Computed properties of Cs4Sr4P2BiAs (I4mm)

This crystal was built from Cs2Sr2PAs (P4mm) by replacing 50% of the As by Bi in an ordered pattern.

Structure relaxed by r2SCAN in our DFT code. Also run on that structure: the hybrid HSE06 (our DFT code). Relaxed separately: PBEsol (our DFT code) and the machine-learned potential PET-OMat-S.

Computing times, on virtual CPUs of a shared AMD EPYC server
Method | k-points | One run
r2SCAN (our DFT code) | 4×4×4 | 1.9 min on 1 CPU
PBEsol (our DFT code) | 4×4×4 | 62 s on 1 CPU
mBEEF (VASP) | 4×4×4 | not given
r2SCAN+D3(BJ) (our DFT code) | 4×4×4 | 78 s on 1 CPU
HSE06 (our DFT code) | 2×2×2 | 73 s on 1 CPU
RS-DDH (our DFT code) | 2×2×2 | 93 s on 1 CPU
PET-OMat-S | n/a | under 1 s on 1 CPU
One run is the wall time to compute the 12-atom cell from scratch, at fixed geometry with those k-points, plus any analysis of its bands, orbitals and charges, which differs between methods. One run of RS-DDH (our DFT code) leaves out the run for its permittivity.

Spin-orbit coupling is left out of the properties listed below, though the crystal holds Bi. The formation energy's elemental references include orthorhombic P.

Property | Method and value
Band gap (eV) | r2SCAN gives 1.47, HSE06 gives 1.61, PBEsol gives 1.06
Formation energy (eV/atom) | r2SCAN gives −0.929, PBEsol gives −0.753, PET-OMat-S gives −0.731
Volume per atom (Å³) | r2SCAN gives 42.57, PBEsol gives 40.71, PET-OMat-S gives 43.35
Bulk modulus (GPa) | PBEsol gives 18, PET-OMat-S gives 16
Harmonic-mean electron mass (m_e) | r2SCAN gives 0.244, PBEsol gives 0.212
Harmonic-mean hole mass (m_e) | r2SCAN gives 1.03

In r2SCAN the valence edge is mainly As p and Bi p.

At 0 K, r2SCAN finds a vibration that is very soft or unstable.

data_Cs4Sr4P2BiAs
_symmetry_space_group_name_H-M 'I4mm'
_symmetry_Int_Tables_number 107
_cell_length_a 7.783
_cell_length_b 7.783
_cell_length_c 16.869
_cell_angle_alpha 90
_cell_angle_beta 90
_cell_angle_gamma 90
loop_
_atom_site_label
_atom_site_fract_x
_atom_site_fract_y
_atom_site_fract_z
P1 0 0.5 0.3996
Bi1 0 0 0.206
As1 0 0 0.7257
Sr1 0.2535 0.2535 0.317
Cs1 0 0 0.9891
Cs2 0 0 0.5076
Cs3 0 0.5 0.1193